Relaxed structures: Fe2Si8As3P5

The P and As atoms of Fe2Si8As3P5 were arranged in different patterns on the sites that they share. All patterns used one cell of 18 atoms with 8 of these sites, and the atoms and the lattice relaxed.

Fe2Si8As3P5 (P1), P1 order with 58% unlike pairs, relaxed in HSE06 (VASP):
18
Lattice="-3.0362 5.3168 0.0109 2.6647 0.2719 -5.6933 -6.7678 -5.3094 0.0056" pbc="T T T"
As -4.865 -2.928 -5.011
As -3.017 2.38 -5.022
Si -1.866 4.409 -4.473
Si -3.703 -0.902 -4.424
P -0.755 0.228 -3.927
P -5.649 0.256 -3.903
Si -6.241 -3.431 -3.2
Si -4.42 1.956 -3.185
P -2.804 -1.756 -2.473
As -0.952 3.521 -2.464
Si -1.475 -0.07 -1.732
Si -6.348 -0.044 -1.706
P -5.231 -4.101 -1.319
P -3.395 1.216 -1.314
Si -4.246 -2.086 -0.705
Si -2.419 3.207 -0.633
Fe -4.874 -0.02 -0.006
Fe -3.02 5.293 -0.006

Fe2Si8As3P5 (P1), P1 order with 58% unlike pairs, relaxed in PBEsol (VASP):
18
Lattice="-3.0317 5.2969 0.0163 2.6651 0.2676 -5.6854 -6.7503 -5.2853 0.0113" pbc="T T T"
As -4.823 -2.919 -5.009
As -2.986 2.362 -5.023
Si -1.838 4.407 -4.479
Si -3.668 -0.878 -4.423
P -5.646 0.248 -3.911
P -0.76 0.213 -3.941
Si -6.211 -3.421 -3.191
Si -4.403 1.953 -3.171
P -2.805 -1.75 -2.458
As -0.964 3.494 -2.453
Si -1.454 -0.065 -1.714
Si -6.322 -0.04 -1.686
P -5.233 -4.101 -1.288
P -3.403 1.197 -1.283
Si -4.264 -2.064 -0.692
Si -2.444 3.208 -0.613
Fe -9.754 -0.003 0.01
Fe -4.854 -0.014 -0.002

Fe2Si8As3P5 (P1), P1 order with 58% unlike pairs, relaxed in r2SCAN (VASP):
18
Lattice="-3.0438 5.3292 0.0118 2.6756 0.2741 -5.7092 -6.7938 -5.3269 0.0076" pbc="T T T"
As -4.883 -2.939 -5.019
As -3.027 2.383 -5.03
Si -1.861 4.419 -4.495
Si -3.706 -0.907 -4.442
P -0.749 0.23 -3.942
P -5.662 0.256 -3.915
Si -6.263 -3.443 -3.204
Si -4.435 1.959 -3.186
P -2.813 -1.762 -2.479
As -0.953 3.528 -2.472
Si -6.37 -0.052 -1.705
Si -1.478 -0.076 -1.732
P -5.253 -4.111 -1.318
P -3.409 1.221 -1.311
Si -4.265 -2.085 -0.706
Si -2.43 3.223 -0.634
Fe -4.894 -0.029 -0.007
Fe -3.032 5.298 -0.009

Fe2Si8As3P5 (P1), P1 order with 53% unlike pairs, relaxed in HSE06 (VASP):
18
Lattice="-3.0439 5.2868 0.0002 2.6691 0.2807 -5.6892 -6.8187 -5.2988 -0.0045" pbc="T T T"
Fe -7.187 0.263 -5.683
As -4.926 -2.883 -4.988
P -3.095 2.401 -5.044
Si -1.857 4.307 -4.467
Si -3.786 -0.857 -4.406
P -5.734 0.289 -3.919
As -0.788 0.266 -3.918
Si -4.485 2.012 -3.304
Si -6.317 -3.288 -3.152
P -2.861 -1.721 -2.465
P -0.954 3.577 -2.473
Si -1.491 -0.099 -1.67
Si -6.471 -0.021 -1.738
P -5.318 -4.037 -1.292
As -3.446 1.269 -1.34
Si -4.277 -2.058 -0.659
Si -2.349 3.283 -0.67
Fe -5.022 0.023 -0.011

Fe2Si8As3P5 (P1), P1 order with 53% unlike pairs, relaxed in PBEsol (VASP):
18
Lattice="-3.042 5.2618 0.0068 2.671 0.2741 -5.6821 -6.8081 -5.2701 -0.0021" pbc="T T T"
Fe -7.166 0.266 -5.665
P -3.062 2.373 -5.054
As -4.891 -2.88 -4.985
Si -1.83 4.289 -4.478
Si -3.76 -0.838 -4.406
As -0.792 0.249 -3.926
P -5.736 0.28 -3.926
Si -4.472 2.013 -3.308
Si -6.297 -3.265 -3.136
P -2.871 -1.721 -2.451
P -0.964 3.558 -2.464
Si -6.451 -0.013 -1.716
Si -1.475 -0.106 -1.649
P -5.329 -4.032 -1.258
As -3.453 1.25 -1.324
Si -2.363 3.276 -0.656
Si -4.3 -2.031 -0.64
Fe -5.015 0.034 -0.007

Fe2Si8As3P5 (P1), P1 order with 53% unlike pairs, relaxed in r2SCAN (VASP):
18
Lattice="-3.0513 5.2989 0.001 2.6801 0.283 -5.704 -6.8457 -5.3168 -0.0028" pbc="T T T"
Fe -0.37 5.57 -5.694
P -3.103 2.403 -5.053
As -4.946 -2.894 -4.996
Si -1.851 4.317 -4.486
Si -3.792 -0.863 -4.425
P -5.748 0.29 -3.931
As -0.785 0.268 -3.929
Si -4.498 2.016 -3.309
Si -6.341 -3.297 -3.153
P -2.871 -1.728 -2.471
P -0.954 3.586 -2.48
Si -1.495 -0.106 -1.67
Si -6.492 -0.029 -1.736
P -5.342 -4.047 -1.29
As -3.457 1.272 -1.339
Si -4.298 -2.057 -0.659
Si -2.36 3.296 -0.673
Fe -5.046 0.013 -0.012

Fe2Si8As3P5 (P1), P1 order with 47% unlike pairs, relaxed in HSE06 (VASP):
18
Lattice="-3.0484 5.2809 0.0117 2.6669 0.2644 -5.6991 -6.8009 -5.2767 -0.0128" pbc="T T T"
Fe -4.14 -4.957 -5.7
P -4.931 -2.877 -5.021
As -3.077 2.389 -5.045
Si -3.794 -0.916 -4.469
Si -1.858 4.371 -4.477
P -5.703 0.3 -3.912
As -0.8 0.266 -3.932
Si -6.219 -3.315 -3.242
Si -4.455 1.986 -3.181
P -2.856 -1.709 -2.482
As -0.968 3.521 -2.449
Si -6.429 0.004 -1.728
Si -1.548 -0.027 -1.669
P -5.289 -4.024 -1.337
P -3.455 1.255 -1.287
Si -4.306 -2.032 -0.721
Si -2.405 3.212 -0.572
Fe -4.976 0.007 -0.047

Fe2Si8As3P5 (P1), P1 order with 47% unlike pairs, relaxed in PBEsol (VASP):
18
Lattice="-3.0459 5.2531 0.0189 2.669 0.2577 -5.6952 -6.7876 -5.2446 -0.0088" pbc="T T T"
Fe -4.115 -4.918 -5.692
As -3.053 2.365 -5.05
P -4.887 -2.875 -5.029
Si -3.763 -0.9 -4.478
Si -1.83 4.355 -4.485
P -5.7 0.291 -3.921
As -0.804 0.25 -3.941
Si -6.184 -3.292 -3.239
Si -4.438 1.981 -3.168
P -2.858 -1.699 -2.47
As -0.986 3.483 -2.439
Si -6.411 0.005 -1.713
Si -1.531 -0.016 -1.643
P -5.295 -4.019 -1.311
P -3.466 1.236 -1.251
Si -4.328 -2.009 -0.716
Si -2.427 3.21 -0.542
Fe -4.965 0.013 -0.046

Fe2Si8As3P5 (P1), P1 order with 47% unlike pairs, relaxed in r2SCAN (VASP):
18
Lattice="-3.0557 5.2916 0.0126 2.6779 0.2667 -5.7159 -6.8279 -5.2936 -0.011" pbc="T T T"
Fe -4.162 -4.977 -5.717
As -3.087 2.39 -5.053
P -4.95 -2.887 -5.031
Si -3.798 -0.921 -4.488
Si -1.852 4.377 -4.5
P -5.717 0.299 -3.925
As -0.794 0.267 -3.945
Si -6.24 -3.325 -3.247
Si -4.471 1.989 -3.183
P -2.865 -1.714 -2.487
As -0.972 3.527 -2.459
Si -6.452 -0.006 -1.728
Si -1.551 -0.03 -1.667
P -5.311 -4.033 -1.336
P -3.468 1.258 -1.283
Si -4.326 -2.034 -0.723
Si -2.417 3.228 -0.571
Fe -4.998 -0.003 -0.049

Fe2Si8As3P5 (P1), P1 order with 42% unlike pairs, relaxed in HSE06 (VASP):
18
Lattice="-3.0401 5.3009 0.0012 2.6689 0.282 -5.6892 -6.7992 -5.3065 0.0053" pbc="T T T"
Fe -2.245 0.346 -5.669
Fe 2.609 0.256 -5.672
As -4.925 -2.885 -5.019
P -3.069 2.424 -5.001
Si -1.95 4.386 -4.47
Si -3.748 -0.859 -4.418
P -5.698 0.287 -3.908
P -0.8 0.282 -3.914
Si 0.474 1.945 -3.243
Si -4.434 1.994 -3.236
P -2.828 -1.717 -2.471
As -0.988 3.565 -2.46
Si -6.342 -0.039 -1.715
Si -1.519 -0.029 -1.722
As -5.275 -4.05 -1.288
P -3.439 1.261 -1.329
Si -4.203 -2.003 -0.628
Si -2.459 3.231 -0.634

Fe2Si8As3P5 (P1), P1 order with 42% unlike pairs, relaxed in PBEsol (VASP):
18
Lattice="-3.0359 5.2773 0.0065 2.6703 0.278 -5.6805 -6.7866 -5.2811 0.0103" pbc="T T T"
Fe 2.616 0.257 -5.658
Fe -2.231 0.353 -5.654
As -4.885 -2.875 -5.021
P -3.034 2.395 -5
Si -1.925 4.373 -4.475
Si -3.719 -0.832 -4.419
P -5.703 0.279 -3.919
P -0.803 0.266 -3.923
Si 0.486 1.934 -3.245
Si -4.42 1.988 -3.228
P -2.833 -1.71 -2.459
As -1.001 3.535 -2.446
Si -6.314 -0.042 -1.698
Si -1.502 -0.024 -1.7
As -5.273 -4.043 -1.264
P -3.451 1.241 -1.299
Si -4.212 -1.978 -0.608
Si -2.487 3.226 -0.612

Fe2Si8As3P5 (P1), P1 order with 42% unlike pairs, relaxed in r2SCAN (VASP):
18
Lattice="-3.0476 5.3131 0.0018 2.6799 0.2845 -5.7039 -6.8258 -5.3243 0.0073" pbc="T T T"
Fe 2.614 0.249 -5.688
Fe -2.256 0.341 -5.684
As -4.942 -2.896 -5.027
P -3.079 2.428 -5.009
Si -1.944 4.395 -4.489
Si -3.753 -0.861 -4.436
P -5.712 0.287 -3.919
P -0.794 0.283 -3.928
Si 0.478 1.952 -3.251
Si -4.448 1.997 -3.238
P -2.838 -1.723 -2.477
As -0.989 3.571 -2.467
Si -6.364 -0.047 -1.715
Si -1.522 -0.035 -1.721
As -5.297 -4.059 -1.288
P -3.452 1.266 -1.325
Si -4.223 -2.003 -0.629
Si -2.471 3.245 -0.634
